Orthorhombic ZrNiC2 from first principles

The starting structure is that of ScOsB2 (Pnma), with Os replaced by Ni, B replaced by C, and Sc replaced by Zr.

Method
VASP relaxed the atoms and the lattice in PBE, with PBE PAW potentials (C, Ni_pv, Zr_sv), a 520 eV cutoff, Gaussian smearing of 0.1 eV and 5×6×4 k-points along the computed cell's own vectors. The spins are collinear and spin–orbit coupling is left out, so no moment has an orbital part. An atom's moment is the part within a sphere round it, so the atoms' moments needn't add up to the cell's.

Computing times, on virtual CPUs of a shared Intel Xeon server
Method | k-points | Work | Runs | Total CPU time
PBE (VASP) | 5×6×4 | 1 cell of 16 atoms, relaxed | 6 | 64 min
A total includes any relaxation, mostly from another method's geometry, and further runs for band edges, spin states, other properties or references, whose cells and meshes can differ.

The PBE formation energy is against the pure elements, each relaxed by the same method, and has no fitted corrections. In a test on known compounds, such values lay typically 0.05 eV per atom from measured enthalpies, and over 0.18 in one case of ten.

Structure
The crystal is orthorhombic (Pnma). Its 16-atom cell in fractional coordinates:
a, b, c = 5.575, 4.511, 6.353 Å; α, β, γ = 90°, 90°, 90°
C 0.3736 0.067 0.4985
C 0.8736 0.433 0.0015
C 0.6264 0.567 0.5015
C 0.1264 0.933 0.9985
C 0.6264 0.933 0.5015
C 0.1264 0.567 0.9985
C 0.3736 0.433 0.4985
C 0.8736 0.067 0.0015
Ni 0.2544 0.25 0.2311
Ni 0.7544 0.25 0.2689
Ni 0.7456 0.75 0.7689
Ni 0.2456 0.75 0.7311
Zr 0.9854 0.25 0.6579
Zr 0.4854 0.25 0.8421
Zr 0.0146 0.75 0.3421
Zr 0.5146 0.75 0.1579

Spin moments in μB, in the same order of atoms:
PBE: 0.00 0.00 0.00 0.00 0.00 0.00 0.00 0.00 0.00 0.00 0.00 0.00 0.00 0.00 0.00 0.00

Results
Net spin moment of the 16-atom cell: PBE gives 0.00 μB
Formation energy: PBE gives 0.126 eV/atom
Volume: PBE gives 9.98 Å³ per atom

In PBE the state given has no atom with a moment of 0.1 μB or more, and no gap or one of under 0.1 eV. Its spins started with sizes of 1.5 μB on Ni. The crystal was first relaxed from a start with parallel spins, and two other patterns of signs were then tried at that geometry. Both ended with much the same moments as the first. An order that wasn't tried may lie lower. The relaxation kept the symmetry of the atoms and their starting spins. Any distortions of under 0.02 Å were then averaged out.

As the formation energy is positive, the crystal is unstable against its elements in this method.